Relaxed structures: Re2MoO9

Biaxial strain was applied to Re2MoO9 in the (001) plane. Positive strain is tensile. The atoms and the rest of the lattice relaxed, so that the only stress is the imposed one.

Re2MoO9 (P4/mmm), -1.2% biaxial strain in the (001) plane, relaxed in PBE (VASP):
{"group": "P4/mmm", "cell": {"a": 3.754, "c": 11.435}, "sites": [["Mo", "1a", 0, 0, 0], ["O", "1b", 0, 0, 0.5], ["O", "2f", 0, 0.5, 0], ["O", "2g", 0, 0, 0.1693], ["O", "4i", 0, 0.5, 0.3345], ["Re", "2g", 0, 0, 0.3332]]}

Re2MoO9 (P4/mmm), +1.2% biaxial strain in the (001) plane, relaxed in PBE (VASP):
{"group": "P4/mmm", "cell": {"a": 3.845, "c": 11.39}, "sites": [["Mo", "1a", 0, 0, 0], ["O", "1b", 0, 0, 0.5], ["O", "2f", 0, 0.5, 0], ["O", "2g", 0, 0, 0.1693], ["O", "4i", 0, 0.5, 0.3344], ["Re", "2g", 0, 0, 0.3332]]}

Re2MoO9 (P4/mmm), +2.4% biaxial strain in the (001) plane, relaxed in PBE (VASP):
{"group": "P4/mmm", "cell": {"a": 3.891, "c": 11.369}, "sites": [["Mo", "1a", 0, 0, 0], ["O", "1b", 0, 0, 0.5], ["O", "2f", 0, 0.5, 0], ["O", "2g", 0, 0, 0.1693], ["O", "4i", 0, 0.5, 0.3345], ["Re", "2g", 0, 0, 0.3332]]}

Re2MoO9 (P4/mmm), +2.4% biaxial strain in the (001) plane, other dimensions held, relaxed in PBE (VASP):
{"group": "P4/mmm", "cell": {"a": 3.891, "c": 11.412}, "sites": [["Mo", "1a", 0, 0, 0], ["O", "1b", 0, 0, 0.5], ["O", "2f", 0, 0.5, 0], ["O", "2g", 0, 0, 0.1694], ["O", "4i", 0, 0.5, 0.3345], ["Re", "2g", 0, 0, 0.3332]]}
